Relaxed structures: SnZnO2

In SnZnO2, every Sn atom was replaced by Cu, Ge or Pb. Each began in the structure of SnZnO2, and the atoms and the lattice relaxed within its symmetry.

SnZnO2 (P21/m), unstable to distortion according to a learned potential, relaxed in rVV10:
{"group": "P2_1/m", "cell": {"a": 4.914, "b": 3.584, "c": 7.458, "beta": 102.02}, "sites": [["O", "2e", 0.2216, 0.25, 0.0852], ["O", "2e", 0.3672, 0.75, 0.3755], ["Sn", "2e", 0.4078, 0.75, 0.6921], ["Zn", "2e", 0.0499, 0.75, 0.1545]]}

PbZnO2 (P21/m), relaxed in rVV10:
{"group": "P2_1/m", "cell": {"a": 5.34, "b": 3.677, "c": 7.095, "beta": 98.57}, "sites": [["O", "2e", 0.2257, 0.25, 0.0118], ["O", "2e", 0.3653, 0.75, 0.3571], ["Pb", "2e", 0.3824, 0.75, 0.7055], ["Zn", "2e", 0.1322, 0.75, 0.1216]]}

GeZnO2 (P21/m), held on the lattice of SnZnO2, relaxed in rVV10:
{"group": "P2_1/m", "cell": {"a": 4.914, "b": 3.583, "c": 7.458, "beta": 101.99}, "sites": [["Ge", "2e", 0.4486, 0.75, 0.6835], ["O", "2e", 0.2016, 0.25, 0.1096], ["O", "2e", 0.3744, 0.75, 0.3837], ["Zn", "2e", 0.0369, 0.75, 0.1583]]}
